YAl3P2N2 (Cm)

This crystal was derived from InAl3N4 (Cm; itself made from AlN by substitution) by replacing In by Y, then replacing 50% of the N by P in an ordered pattern.

How was it computed?
Structure relaxed by PBE in the program GPAW. Also run on that structure: the hybrid HSE06 (VASP). Relaxed separately: the machine-learned potential MACE-MPA-0.

Computing times, on virtual CPUs of a shared server
Method | k-points | One run
PBE (GPAW) | 8×5×8 | 3.9 min on 8 CPUs
SCAN (VASP) | 8×5×8 | not given
HSE06 (VASP) | 5×3×5 | not given
MACE-MPA-0 | n/a | under 1 s on 1 CPU
One run is the wall time to compute the 8-atom cell from scratch, at fixed geometry with those k-points, plus any analysis of its bands, orbitals and charges, which differs between methods.

The formation energy's elemental references include orthorhombic P.

Where are the atoms?
The crystal is monoclinic (Cm). Its primitive cell in JSON:
{"lattice_angstrom": [[0.0, 3.6483, 0.0], [-3.2169, 0.0, 5.2566], [7.0121, -1.8241, -0.0542]], "species": ["P", "P", "N", "N", "Al", "Al", "Al", "Y"], "fractional": [[0.4299, 0.0456, 0.8597], [0.6893, 0.0458, 0.3785], [0.9552, 0.5817, 0.9103], [0.1711, 0.5356, 0.3423], [0.2319, 0.8928, 0.4638], [0.0112, 0.3536, 0.0224], [0.4986, 0.7527, 0.9972], [0.7729, 0.5521, 0.5457]]}

What is known of its stability?
At 0 K, MACE-MPA-0 finds no imaginary vibration in a supercell of 32 atoms. Its PBE energy of mixing from YAl3N4 and YAl3P4 in the Cm structure is +44 meV/atom.

What does the calculation predict?
Method | Band gap (eV) | Formation energy (eV/atom) | Volume per atom (Å³) | Bulk modulus (GPa)
PBE | 0.77 | −0.883 | 16.73 | n/a
HSE06 | 1.48 | n/a | n/a | n/a
MACE-MPA-0 | n/a | −0.959 | 16.82 | 91

In PBE the gap is indirect; the valence edge is mainly P p.